Computed properties of CoPtCu6 (P-6m2)

CoPtCu6 was built from RhPtCu6 (P-6m2; itself made from RhCu3 by substitution) by replacing Rh by Co.

The geometry is from PBE (GPAW, 650 eV cutoff) under symmetry constraints. Values from the machine-learned potential PET-OMat-S and LDA (VASP) follow a separate relaxation.

Computing times, on virtual CPUs of a shared server
Method | k-points | One run
PBE (GPAW) | 8×8×9 | 2.4 min on 8 CPUs
LDA (VASP) | 8×8×9 | not given
PET-OMat-S | n/a | under 1 s on 1 CPU
One run is the wall time to compute the 8-atom cell from scratch, at fixed geometry with those k-points, plus any analysis of its bands, orbitals and charges, which differs between methods.

The density of states is a broadened average over interpolated bands, and can be 20% or more from the value at the Fermi level itself. The spins were started parallel, and another order may lie lower.

{"space_group": "P-6m2 (No. 187)", "abc_angstrom": [5.218, 5.218, 4.241], "angles": [90, 90, 120], "sites": [["Cu", "3k", 0.3261, 0.163, 0.5], ["Cu", "3j", 0.1681, 0.3362, 0], ["Co", "1d", 0.3333, 0.6667, 0.5], ["Pt", "1e", 0.6667, 0.3333, 0]]}

Property | Method and value
Formation energy (eV/atom) | PBE gives 0.053, PET-OMat-S gives 0.040
Spin moment per atom (μB) | PBE gives 0.19, LDA gives 0.15
Volume per atom (Å³) | PBE gives 12.50, PET-OMat-S gives 12.33, LDA gives 11.47
Bulk modulus (GPa) | PET-OMat-S gives 153
Density of states at E_F (states/eV per atom) | PBE gives 0.83, LDA gives 0.81

It has no band gap in PBE, and the states at the Fermi level are mainly Co d and Cu d. All-electron LDA in the program Elk has no result, as it failed a test of convergence.

At 0 K, PET-OMat-S finds no imaginary vibration in a supercell of 64 atoms. In PBE it is unstable against its elements.